Relaxed structures: Mg2Sn5

The amount of Pb in Mg2Sn5 was varied, by putting it in place of one Sn atom (site 1 of 2) in cells of 28 and 14 atoms. In each cell the atoms and the lattice relaxed.

Mg2Sn5 (P4/mbm), relaxed in HSE06:
{"group": "P4/mbm", "cell": {"a": 10.449, "c": 3.259}, "sites": [["Mg", "4g", 0.1761, 0.6761, 0], ["Sn", "2c", 0, 0.5, 0.5], ["Sn", "8j", 0.0686, 0.2025, 0.5]]}

Mg2Sn5 (P4/mbm), relaxed in HSE12:
{"group": "P4/mbm", "cell": {"a": 10.431, "c": 3.252}, "sites": [["Mg", "4g", 0.1761, 0.6761, 0], ["Sn", "2c", 0, 0.5, 0.5], ["Sn", "8j", 0.0685, 0.2025, 0.5]]}

Pb substituting for Sn (site 1 of 2) in Mg2Sn5 (P4/mbm), 5% Pb, relaxed in r2SCAN (doubtful: the cells may differ in a second way, such as a distortion that only some of them made, so their differences needn't come from the stated change):
{"group": "Cmmm", "cell": {"a": 14.381, "b": 15.281, "c": 6.537}, "sites": [["Mg", "8n", 0, 0.1733, 0.2498], ["Mg", "8o", 0.1844, 0.5, 0.2479], ["Pb", "2c", 0, 0.5, 0.5], ["Sn", "2a", 0, 0, 0], ["Sn", "2b", 0, 0.5, 0], ["Sn", "2d", 0, 0, 0.5], ["Sn", "8p", 0.1122, 0.3147, 0], ["Sn", "8p", 0.18, 0.1172, 0], ["Sn", "8q", 0.114, 0.3119, 0.5], ["Sn", "8q", 0.1806, 0.1168, 0.5]]}

Pb substituting for Sn (site 1 of 2) in Mg2Sn5 (P4/mbm), 5% Pb, relaxed in PBEsol:
{"group": "Cmmm", "cell": {"a": 14.558, "b": 14.983, "c": 6.472}, "sites": [["Mg", "8n", 0, 0.1779, 0.25], ["Mg", "8o", 0.1836, 0.5, 0.2482], ["Pb", "2c", 0, 0.5, 0.5], ["Sn", "2a", 0, 0, 0], ["Sn", "2b", 0, 0.5, 0], ["Sn", "2d", 0, 0, 0.5], ["Sn", "8p", 0.1141, 0.3185, 0], ["Sn", "8p", 0.179, 0.1165, 0], ["Sn", "8q", 0.1165, 0.3157, 0.5], ["Sn", "8q", 0.1797, 0.1161, 0.5]]}

Pb substituting for Sn (site 1 of 2) in Mg2Sn5 (P4/mbm), 5% Pb, relaxed in HSE06 (doubtful: the cells may differ in a second way, such as a distortion that only some of them made, so their differences needn't come from the stated change):
{"group": "Cmmm", "cell": {"a": 14.449, "b": 15.24, "c": 6.532}, "sites": [["Mg", "8n", 0, 0.1748, 0.25], ["Mg", "8o", 0.1844, 0.5, 0.2478], ["Pb", "2c", 0, 0.5, 0.5], ["Sn", "2a", 0, 0, 0], ["Sn", "2b", 0, 0.5, 0], ["Sn", "2d", 0, 0, 0.5], ["Sn", "8p", 0.1128, 0.3159, 0], ["Sn", "8p", 0.179, 0.1169, 0], ["Sn", "8q", 0.115, 0.3134, 0.5], ["Sn", "8q", 0.1801, 0.1167, 0.5]]}

Pb substituting for Sn (site 1 of 2) in Mg2Sn5 (P4/mbm), 5% Pb, relaxed in HSE12 (doubtful: the cells may differ in a second way, such as a distortion that only some of them made, so their differences needn't come from the stated change):
{"group": "Cmmm", "cell": {"a": 14.347, "b": 15.276, "c": 6.531}, "sites": [["Mg", "8n", 0, 0.1735, 0.2501], ["Mg", "8o", 0.1846, 0.5, 0.2477], ["Pb", "2c", 0, 0.5, 0.5], ["Sn", "2a", 0, 0, 0], ["Sn", "2b", 0, 0.5, 0], ["Sn", "2d", 0, 0, 0.5], ["Sn", "8p", 0.1121, 0.3148, 0], ["Sn", "8p", 0.1795, 0.1173, 0], ["Sn", "8q", 0.1145, 0.3123, 0.5], ["Sn", "8q", 0.1804, 0.117, 0.5]]}

Pb substituting for Sn (site 1 of 2) in Mg2Sn5 (P4/mbm), 10% Pb, relaxed in r2SCAN (doubtful: the cells may differ in a second way, such as a distortion that only some of them made, so their differences needn't come from the stated change):
{"group": "Cmmm", "cell": {"a": 14.269, "b": 15.417, "c": 3.285}, "sites": [["Mg", "4g", 0.185, 0.5, 0], ["Mg", "4i", 0, 0.1717, 0], ["Pb", "2c", 0, 0.5, 0.5], ["Sn", "2d", 0, 0, 0.5], ["Sn", "8q", 0.1127, 0.3103, 0.5], ["Sn", "8q", 0.1819, 0.1185, 0.5]]}

Pb substituting for Sn (site 1 of 2) in Mg2Sn5 (P4/mbm), 10% Pb, relaxed in PBEsol:
{"group": "Cmmm", "cell": {"a": 14.708, "b": 14.801, "c": 3.255}, "sites": [["Mg", "4g", 0.1781, 0, 0], ["Mg", "4i", 0, 0.3192, 0], ["Pb", "2c", 0, 0.5, 0.5], ["Sn", "2d", 0, 0, 0.5], ["Sn", "8q", 0.1147, 0.1817, 0.5], ["Sn", "8q", 0.1845, 0.3822, 0.5]]}

Pb substituting for Sn (site 1 of 2) in Mg2Sn5 (P4/mbm), 10% Pb, relaxed in HSE06 (doubtful: the cells may differ in a second way, such as a distortion that only some of them made, so their differences needn't come from the stated change):
{"group": "Cmmm", "cell": {"a": 14.299, "b": 15.381, "c": 3.287}, "sites": [["Mg", "4g", 0.185, 0.5, 0], ["Mg", "4i", 0, 0.1729, 0], ["Pb", "2c", 0, 0.5, 0.5], ["Sn", "2d", 0, 0, 0.5], ["Sn", "8q", 0.1133, 0.3115, 0.5], ["Sn", "8q", 0.1812, 0.1186, 0.5]]}

Pb substituting for Sn (site 1 of 2) in Mg2Sn5 (P4/mbm), 10% Pb, relaxed in HSE12 (doubtful: the cells may differ in a second way, such as a distortion that only some of them made, so their differences needn't come from the stated change):
{"group": "Cmmm", "cell": {"a": 14.264, "b": 15.37, "c": 3.28}, "sites": [["Mg", "4g", 0.1849, 0.5, 0], ["Mg", "4i", 0, 0.1724, 0], ["Pb", "2c", 0, 0.5, 0.5], ["Sn", "2d", 0, 0, 0.5], ["Sn", "8q", 0.1131, 0.3111, 0.5], ["Sn", "8q", 0.1813, 0.1187, 0.5]]}
